Crystal record: Ba4Si3GeN8 (P-4)

Ba4Si3GeN8 was built from CaSiN2 (I-42d) by replacing Ca by Ba, then replacing 25% of the Si by Ge in an ordered pattern.

Method
VASP relaxed the cell in HSE06, with PBE PAW potentials (N, Si, Ge_d, Ba_sv_GW), a 520 eV cutoff, Gaussian smearing of 0.02 eV, 25% exact exchange screened at 0.2 1/Å, and energies, forces and stresses corrected to twice the k-points along each axis by r2SCAN's change. A copy was also relaxed with r2SCAN (VASP).

Computing times, on virtual CPUs of a shared Intel Xeon server
Method | k-points | One run
HSE06 (VASP) | 2×2×2 | 6.4 min on 6 CPUs
r2SCAN (VASP) | 4×4×3 | 6.5 min on 1 CPU
TASK (VASP) | 4×4×3 | 24 min on 1 CPU
r2SCAN50 (VASP) | 3×3×2 | 3.4 min on 16 CPUs
One run is the wall time to compute the 16-atom cell from scratch, at fixed geometry with those k-points, plus any analysis of its bands, orbitals and charges, which differs between methods. Semilocal runs correct the energies, forces and stresses of HSE06 (VASP) for a coarse k-mesh, and a single run's time leaves them out.

A machine-learned potential finds that this structure, once disturbed, distorts and gains at least 28 meV per atom. Optical values are for the mean permittivity over polarisations, from direct transitions, broadened by 0.1 eV or more, and lack excitons, local fields and phonons. They have a k-mesh of their own (6×6×6), which can leave them a few per cent off. For HSE06 they come from its own bands, often on a coarser mesh. The onset of absorption is not the band gap. In tests on known crystals, it was typically 23% too low in PBEsol and 8% too low in r2SCAN, but 9% too high with the hybrid HSE06. The HSE06 k-mesh is coarse, which can put its gap about 0.1 eV off.

Properties
Property | HSE06 | r2SCAN
Band gap (eV) | 3.35 | 2.59
Formation energy (eV/atom) | −0.999 | −1.134
Volume per atom (Å³) | 14.64 | 14.78
Onset of strong absorption (10 per μm), in eV | 4.10 | 3.36

In HSE06 the gap is indirect; the valence edge is mainly N p; the conduction edge is mainly Ba d. r2SCAN50 typically makes a semiconductor's gap 2.2 eV too wide. The hybrid r2SCAN50 in the program VASP disagrees on the band gap, giving 6.09 eV.

Structure
The crystal is tetragonal (P-4). Its primitive cell in extended XYZ format, in Å:
16
Lattice="-5.5731 0 0 0 -5.5731 0 0 0 7.5409" pbc="T T T"
N -3.327 -4.187 0.914
N -0.599 -1.432 4.774
N -4.187 -2.246 6.627
N -1.432 -4.974 2.767
N -4.974 -4.141 4.774
N -2.246 -1.387 0.914
N -4.141 -0.599 2.767
N -1.387 -3.327 6.627
Ge 0 0 3.77
Si -2.787 -2.787 0
Si -2.787 0 1.842
Si 0 -2.787 5.699
Ba 0 0 0
Ba -2.787 -2.787 3.77
Ba 0 -2.787 1.837
Ba -2.787 0 5.704